Relaxed structures: Li4IrO5

The amount of F in Li4IrO5 was varied, by putting it in place of one O atom (next to 1 Ir and 5 Li) in cells of 30 and 10 atoms. In each cell the atoms and the lattice relaxed.

Li4IrO5 (I4/m), relaxed in PBEsol:
{"group": "I4/m", "cell": {"a": 6.617, "c": 3.887}, "sites": [["Ir", "2a", 0, 0, 0], ["Li", "8h", 0.1045, 0.686, 0.5], ["O", "2b", 0, 0, 0.5], ["O", "8h", 0.0905, 0.7237, 0]]}

Li4IrO5 (I4/m), relaxed in HSE06:
{"group": "I4/m", "cell": {"a": 6.691, "c": 3.88}, "sites": [["Ir", "2a", 0, 0, 0], ["Li", "8h", 0.1126, 0.6872, 0.5], ["O", "2b", 0, 0, 0.5], ["O", "8h", 0.0864, 0.7298, 0]]}

F substituting for O (next to 1 Ir and 5 Li) in Li4IrO5 (I4/m), 6.67% F, relaxed in r2SCAN:
30
Lattice="-6.6731 0.0174 0 0.0177 -6.5667 0 -3.3454 3.292 5.8725" pbc="T T T"
F -1.923 -5.983 0
Li -4.081 -5.268 0
O -6.097 -4.73 0
Li -1.2 -3.823 0
O -3.341 -3.269 0
Li -5.398 -2.632 0
O -0.604 -1.828 0
Li -2.647 -1.28 0
O -4.787 -0.588 0
Ir -6.575 -0.026 0
O -3.915 -5.118 1.948
O -5.145 -2.686 1.949
Li -5.981 -4.495 1.963
O -1.484 -3.879 1.954
Ir -3.317 -3.283 1.963
Li -7.397 -2.016 1.974
O -2.718 -1.446 1.954
Li -4.537 -0.662 1.977
O -6.709 0.018 1.951
Li -2.094 0.685 1.996
Li -7.864 -3.937 3.896
O -3.364 -3.274 3.921
Li -5.421 -2.59 3.877
O -7.26 -1.826 3.925
Li -2.654 -1.221 3.909
O -4.83 -0.587 3.919
Ir -6.663 0.009 3.91
O -8.491 0.606 3.924
Li -4.07 1.259 3.898
O -6.063 1.846 3.918

F substituting for O (next to 1 Ir and 5 Li) in Li4IrO5 (I4/m), 6.67% F, relaxed in PBEsol:
30
Lattice="-6.7354 0.0221 0 0.0225 -6.5922 0 -3.379 3.3072 5.8223" pbc="T T T"
F -1.914 -6.015 0
Li -4.157 -5.286 0
O -6.148 -4.746 0
Li -1.185 -3.844 0
O -3.37 -3.277 0
Li -5.455 -2.618 0
O -0.602 -1.843 0
Li -2.632 -1.292 0
O -4.852 -0.583 0
Ir -6.645 -0.022 0
O -3.947 -5.134 1.932
Li -6 -4.501 1.945
O -1.511 -3.892 1.94
Ir -3.347 -3.294 1.949
O -5.178 -2.694 1.93
O -2.742 -1.453 1.939
O -6.786 0.026 1.933
Li -7.495 -2.027 1.957
Li -4.562 -0.681 1.958
Li -2.125 0.714 1.981
Li -5.482 -2.571 3.841
Li -7.918 -3.966 3.865
O -3.407 -3.281 3.889
O -7.326 -1.826 3.891
Li -2.644 -1.216 3.877
O -4.89 -0.585 3.882
Ir -6.726 0.013 3.874
O -8.557 0.613 3.893
Li -4.139 1.258 3.865
O -6.121 1.854 3.883

F substituting for O (next to 1 Ir and 5 Li) in Li4IrO5 (I4/m), 6.67% F, relaxed in HSE06:
30
Lattice="-7.0083 0.1116 0 0.1114 -6.5514 0 -3.5598 3.3315 5.865" pbc="T T T"
F -1.949 -5.975 0
Li -3.834 -5.321 0
O -6.586 -4.623 0
Li -1.294 -3.872 0
O -3.154 -3.338 0
Li -5.723 -2.549 0
O -0.656 -1.693 0
Li -2.589 -1.285 0
O -5.077 -0.436 0
Ir -6.823 0.083 0
O -5.232 -2.706 1.84
Ir -3.397 -3.271 1.937
O -3.878 -5.055 1.962
Li -6.503 -4.292 1.95
O -1.52 -3.777 2.023
Li -7.94 -1.793 1.989
O -2.88 -1.453 1.958
Li -4.724 -0.696 1.951
O -7.195 0.161 1.977
Li -2.074 0.748 2.065
Li -5.523 -2.472 3.8
O -5.08 -0.446 3.842
Li -8.173 -3.915 3.914
O -3.635 -3.17 3.888
O -7.438 -1.723 3.903
Li -3.054 -1.072 3.915
Ir -6.957 0.06 3.928
Li -4.492 1.426 3.876
O -6.44 1.879 3.907
O -8.792 0.625 4.025

F substituting for O (next to 1 Ir and 5 Li) in Li4IrO5 (I4/m), 20% F, relaxed in r2SCAN:
10
Lattice="0 0 -3.8671 3.5075 -3.3076 -1.9336 -3.4444 -3.246 -1.9336" pbc="T T T"
Li 0.841 -4.58 -5.801
O -1.54 -3.875 -5.801
Ir -3.352 -3.293 -5.801
O 0.678 -4.712 -3.867
Li -1.099 -3.839 -3.867
O 3.426 -3.293 -3.867
Li 1.298 -2.596 -3.867
O -0.596 -1.868 -3.867
F 1.54 -2.73 -1.934
Li -0.881 -1.981 -1.934

F substituting for O (next to 1 Ir and 5 Li) in Li4IrO5 (I4/m), 20% F, relaxed in PBEsol:
10
Lattice="0 0 -3.8432 3.5524 -3.3206 -1.9216 -3.4792 -3.249 -1.9216" pbc="T T T"
Li 0.899 -4.602 -5.765
O -1.58 -3.875 -5.765
Ir -3.394 -3.295 -5.765
O 0.691 -4.728 -3.843
Li -1.088 -3.854 -3.843
O 3.451 -3.3 -3.843
Li 1.309 -2.584 -3.843
O -0.594 -1.875 -3.843
F 1.587 -2.748 -1.922
Li -0.916 -1.988 -1.922

F substituting for O (next to 1 Ir and 5 Li) in Li4IrO5 (I4/m), 20% F, relaxed in HSE06:
10
Lattice="0 0 -3.6547 3.7339 -3.5056 -1.8273 -3.6843 -3.4591 -1.8273" pbc="T T T"
Li 1.15 -4.839 -5.482
O -1.811 -4.078 -5.482
O 0.663 -5.12 -3.655
Li -1.019 -4.099 -3.655
O 3.68 -3.535 -3.655
Li 1.264 -2.463 -3.655
O -0.602 -1.956 -3.655
Ir 0.033 -0.054 -3.655
F 1.718 -2.985 -1.827
Li -1.144 -2.234 -1.827
